Relaxed structures: Cd

Hydrostatic pressure was applied to Cd. The atoms and the lattice relaxed at each pressure.

Cd (P63/mmc), relaxed in RPBE (VASP):
{"group": "P6_3/mmc", "cell": {"a": 3.109, "c": 5.813}, "sites": [["Cd", "2c", "1/3", "2/3", 0.25]]}

Cd (P63/mmc), relaxed in SCAN (VASP):
{"group": "P6_3/mmc", "cell": {"a": 2.964, "c": 5.668}, "sites": [["Cd", "2c", "1/3", "2/3", 0.25]]}

Cd (P63/mmc), at 2 GPa, relaxed in PBEsol (Quantum ESPRESSO):
{"group": "P6_3/mmc", "cell": {"a": 2.942, "c": 5.427}, "sites": [["Cd", "2c", "1/3", "2/3", 0.25]]}

Cd (P63/mmc), at 2 GPa, relaxed in SCAN (VASP):
{"group": "P6_3/mmc", "cell": {"a": 2.951, "c": 5.475}, "sites": [["Cd", "2c", "1/3", "2/3", 0.25]]}

Cd (P63/mmc), at 4 GPa, relaxed in PBEsol (Quantum ESPRESSO):
{"group": "P6_3/mmc", "cell": {"a": 2.923, "c": 5.358}, "sites": [["Cd", "2c", "1/3", "2/3", 0.25]]}

Cd (P63/mmc), at 4 GPa, relaxed in SCAN (VASP):
{"group": "P6_3/mmc", "cell": {"a": 2.927, "c": 5.398}, "sites": [["Cd", "2c", "1/3", "2/3", 0.25]]}

Cd (P63/mmc), at 8 GPa, relaxed in PBEsol (Quantum ESPRESSO):
{"group": "P6_3/mmc", "cell": {"a": 2.896, "c": 5.217}, "sites": [["Cd", "2c", "1/3", "2/3", 0.25]]}

Cd (P63/mmc), at 8 GPa, relaxed in RPBE (VASP):
{"group": "P6_3/mmc", "cell": {"a": 2.979, "c": 5.409}, "sites": [["Cd", "2c", "1/3", "2/3", 0.25]]}
